Relaxed structures: YNbO4

Films of YNbO4 with (100) faces were cut to different thicknesses. Each has the bulk's composition, and bare surfaces. Indices refer to the conventional cell of the ordered crystal (P21). The in-plane lattice was held at the bulk's, and all atoms relaxed.

YNbO4 (P21), relaxed in PBE (GPAW):
{"group": "P2_1", "cell": {"a": 5.235, "b": 5.211, "c": 5.417, "beta": 98.33}, "sites": [["Nb", "2a", 0.2854, 0.0642, 0.964], ["O", "2a", 0.0429, 0.2847, 0.0806], ["O", "2a", 0.1186, 0.1323, 0.6222], ["O", "2a", 0.4394, 0.7794, 0.2036], ["O", "2a", 0.4659, 0.7589, 0.7599], ["Y", "2a", 0.2719, 0.4805, 0.4609]]}

The (100) surface of YNbO4 (P21), 5.2 Å film, relaxed in PBE (GPAW):
12
Lattice="5.2108 0 0 0 5.4169 0 0 0 17.7497" pbc="T T F"
O 1.045 0.92 6.721
O 1.045 3.741 6.721
Y 2.353 2.33 7.707
Nb 0.479 5.039 7.868
O 4.053 0.872 8.462
O 4.053 3.789 8.462
O 1.447 0.872 9.288
O 1.447 3.789 9.288
Nb 3.084 5.039 9.881
Y 4.959 2.33 10.043
O 3.65 0.92 11.029
O 3.65 3.741 11.029

The (100) surface of YNbO4 (P21), 10.4 Å film, relaxed in PBE (GPAW):
24
Lattice="5.2108 0 0 0 5.4169 0 0 0 22.9378" pbc="T T F"
O 1.101 0.845 6.637
O 0.827 3.647 6.794
Y 2.359 2.363 7.669
Nb 0.432 5.098 7.854
O 4.015 0.843 8.473
O 3.969 3.818 8.602
O 1.426 0.978 9.173
O 1.508 3.898 9.236
Nb 3.005 5.101 9.961
Y 5.081 2.424 10.054
O 3.422 1.324 10.917
O 4.119 4.222 11.191
O 1.513 5.099 11.747
O 0.816 2.581 12.021
Y 2.476 1.481 12.884
Nb 0.4 4.22 12.977
O 4.113 0.006 13.702
O 4.032 2.927 13.764
O 1.364 0.086 14.336
O 1.41 3.061 14.465
Nb 3.038 4.223 15.084
Y 4.965 1.541 15.269
O 3.433 0.257 16.144
O 3.706 3.06 16.301

The (100) surface of YNbO4 (P21), 15.6 Å film, relaxed in PBE (GPAW):
36
Lattice="5.2108 0 0 0 5.4169 0 0 0 28.1259" pbc="T T F"
O 1.103 0.842 6.632
O 0.786 3.645 6.801
Y 2.344 2.373 7.668
Nb 0.412 5.11 7.851
O 3.999 0.852 8.461
O 3.945 3.829 8.623
O 1.408 0.991 9.17
O 1.488 3.912 9.228
Nb 2.981 5.114 9.966
Y 5.076 2.44 10.059
O 3.398 1.355 10.896
O 4.108 4.252 11.208
O 1.507 5.101 11.71
O 0.748 2.566 12.058
Y 2.522 1.537 12.881
Nb 0.382 4.261 12.957
O 4.093 0.015 13.746
O 3.992 3.004 13.868
O 1.386 0.144 14.258
O 1.488 3.134 14.38
Y 5.127 1.612 15.245
Nb 2.988 4.304 15.169
O 3.353 0.582 16.068
O 4.113 3.464 16.415
O 1.503 4.313 16.917
O 0.793 1.793 17.23
Y 2.471 0.708 18.067
Nb 0.376 3.451 18.16
O 4.093 4.653 18.897
O 4.014 2.157 18.956
O 1.339 4.736 19.503
O 1.393 2.296 19.665
Nb 3.017 3.455 20.275
Y 4.949 0.775 20.458
O 3.392 4.92 21.325
O 3.709 2.306 21.494
